Tetragonal HfTi3Pd2 from first principles

This crystal was built from HfTi3Cu2 (P4mm) by replacing Cu by Pd.

We optimised the atoms and lattice with plane-wave r2SCAN in our DFT code, keeping the symmetry. For comparison we relaxed it with PBEsol (our DFT code).

Computing times, on virtual CPUs of a shared AMD EPYC server
Method | k-points | One run
r2SCAN (our DFT code) | 12×12×3 | 56 s on 1 CPU
PBEsol (our DFT code) | 12×12×3 | 38 s on 1 CPU
OFR2 (VASP) | 12×12×3 | not given
r2SCAN+SOC (our DFT code) | 12×12×3 | 2.1 min on 2 CPUs
HSE06 (our DFT code) | 10×10×3 | 77 s on 4 CPUs
One run is the wall time to compute the 6-atom cell from scratch, at fixed geometry with those k-points, plus any analysis of its bands, orbitals and charges, which differs between methods.

The plasma energy is the unscreened one, from the bands' slopes on the Fermi surface, which was sampled on a fine grid of its own, and not on the k-mesh. It is not the plasmon's energy, which is shifted by transitions between bands. Among metals that have been measured, Drude fits to optical data mostly come within 10% of such values for simple and noble metals. They are up to about 40% lower for transition metals and their compounds, and lower still for strongly correlated ones. The mean over directions is a root mean square. Spin-orbit coupling can matter with Hf: in tests on metals with 5d elements, it lowered the plasma energy by 5% typically and 17% at most. The resistivity is only the part that phonons cause in a perfect, ordered crystal, by the Boltzmann equation with harmonic phonons and no thermal expansion. In tests, half of 74 compounds measured 1.1 to 2 times r2SCAN's value, or 1.2 to 2.1 times PBEsol's, in part from their defects. A quarter measured more, carbides often several times as much, and a few about a third less than was computed. Spin-orbit coupling is left out, and can matter with Hf: in tests with Ta, W, Re, Ir and Pt, leaving it out put the resistivity 4 to 36% low. The mean over directions is the inverse of the mean conductivity, and is near a polycrystal's value.

data_HfTi3Pd2
_symmetry_space_group_name_H-M 'P4mm'
_symmetry_Int_Tables_number 99
_cell_length_a 3.138
_cell_length_b 3.138
_cell_length_c 10.227
_cell_angle_alpha 90
_cell_angle_beta 90
_cell_angle_gamma 90
loop_
_atom_site_label
_atom_site_fract_x
_atom_site_fract_y
_atom_site_fract_z
Ti1 0 0 0.3336
Ti2 0.5 0.5 0.4992
Ti3 0.5 0.5 0.8135
Pd1 0 0 0.6555
Pd2 0.5 0.5 0.1795
Hf1 0 0 0.9994

Property | Method and value
Formation energy (eV/atom) | r2SCAN gives −0.467, PBEsol gives −0.466
Volume per atom (Å³) | r2SCAN gives 16.78, PBEsol gives 16.38
Resistivity from phonons at 300 K (mean over directions), in μΩ cm | r2SCAN gives 21.7, PBEsol gives 20.6
Drude plasma energy (mean over directions), in eV | r2SCAN gives 4.25, PBEsol gives 4.20

It has no band gap in r2SCAN. It has none in HSE06 either.

At 0 K, r2SCAN finds no imaginary vibration in a supercell of 192 atoms.